Relaxed structures: TaNbO5

In TaNbO5, one Ta atom in 4 was replaced by Mo, Ru or Hf. All runs used one cell of 28 atoms, in which the atoms and the lattice relaxed.

Mo substituting for Ta in TaNbO5 (Pmc21), 1 in 4, spin-polarized, relaxed in PBEsol (VASP):
28
Lattice="-3.5443 -0.0071 -5.6499 3.5443 -0.0071 -5.6499 0 -11.9732 -0.0149" pbc="T T T"
O -0.003 -7.644 -10.032
O 0.006 -1.62 -9.727
O 1.772 -9.029 -8.481
O -1.772 -8.972 -8.447
O -1.772 -6.2 -7.955
O 1.772 -6.219 -7.937
Ta -1.772 -10.676 -7.578
Mo 1.772 -10.696 -7.613
O 0 -4.362 -7.205
O 0.037 -10.36 -6.971
Nb -1.772 -4.725 -6.57
Nb 1.772 -4.681 -6.549
O -1.772 -0.177 -6.158
O 1.772 -0.198 -6.207
O -1.772 -2.99 -5.69
O 1.772 -2.983 -5.647
O -1.772 -5.792 -5.127
O 1.772 -5.776 -5.127
Ta -1.772 -1.354 -4.771
Ta 1.772 -1.291 -4.754
O 0.003 -7.637 -4.382
O -0.006 -1.613 -4.077
Nb -1.772 -7.321 -3.71
Nb 1.772 -7.306 -3.733
O 1.772 -11.752 -3.386
O -1.772 -11.75 -3.347
O 0 -4.354 -1.555
O -0.037 -10.353 -1.321

Ru substituting for Ta in TaNbO5 (Pmc21), 1 in 4, spin-polarized, relaxed in PBEsol (VASP):
28
Lattice="-3.5097 0.0182 -5.5272 3.5097 0.0182 -5.5272 0 -12.0986 0.0369" pbc="T T T"
O -0.007 -7.696 -9.857
O 0.009 -1.519 -9.461
O -1.755 -9.014 -8.214
O -1.755 -6.281 -7.723
O 1.755 -6.298 -7.694
Ru 1.755 -10.79 -7.377
Ta -1.755 -10.725 -7.347
O -0.001 -4.38 -7.055
O 0.052 -10.415 -6.708
Nb -1.755 -4.781 -6.399
Nb 1.755 -4.714 -6.38
O 1.755 -0.261 -6.175
O -1.755 -0.212 -6.091
O -1.755 -3.014 -5.53
O 1.755 -2.996 -5.475
O -1.755 -5.816 -4.945
O 1.755 -5.772 -4.936
Ta -1.755 -1.365 -4.684
Ta 1.755 -1.269 -4.674
O 0.007 -7.714 -4.33
O -0.009 -1.537 -3.934
Nb -1.755 -7.455 -3.58
Nb 1.755 -7.396 -3.643
O -1.755 -11.752 -3.282
O 1.755 -11.768 -3.309
O -1.755 -9.099 -2.736
O 0.001 -4.398 -1.528
O -0.052 -10.433 -1.18

Hf substituting for Ta in TaNbO5 (Pmc21), 1 in 4, spin-polarized, relaxed in PBEsol (VASP):
28
Lattice="-3.633 0.0691 -5.8609 3.633 0.0691 -5.8609 0 -11.9459 0.1459" pbc="T T T"
O 0.005 -1.483 -10.363
O -0.001 -7.397 -10.139
O -1.816 -6.056 -8.118
O 1.816 -5.998 -8.131
Ta -1.816 -10.567 -7.801
Hf 1.816 -10.564 -7.757
O -0.069 -10.183 -7.187
O 0 -4.352 -7.166
Nb -1.816 -4.659 -6.598
Nb 1.816 -4.678 -6.609
O -1.816 -0.094 -6.532
O 1.816 -0.098 -6.451
O -1.816 -2.951 -5.779
O 1.816 -2.951 -5.804
O -1.816 -5.781 -5.201
O 1.816 -5.786 -5.191
Ta 1.816 -1.179 -5.004
Ta -1.816 -1.119 -5.018
O -0.005 -1.552 -4.502
O 0.001 -7.466 -4.278
Nb -1.816 -7.207 -3.679
Nb 1.816 -7.217 -3.693
O -1.816 -11.768 -3.45
O 1.816 -11.801 -3.377
O 1.816 -8.948 -2.919
O -1.816 -8.846 -2.825
O 0.069 -10.252 -1.326
O 0 -4.421 -1.305
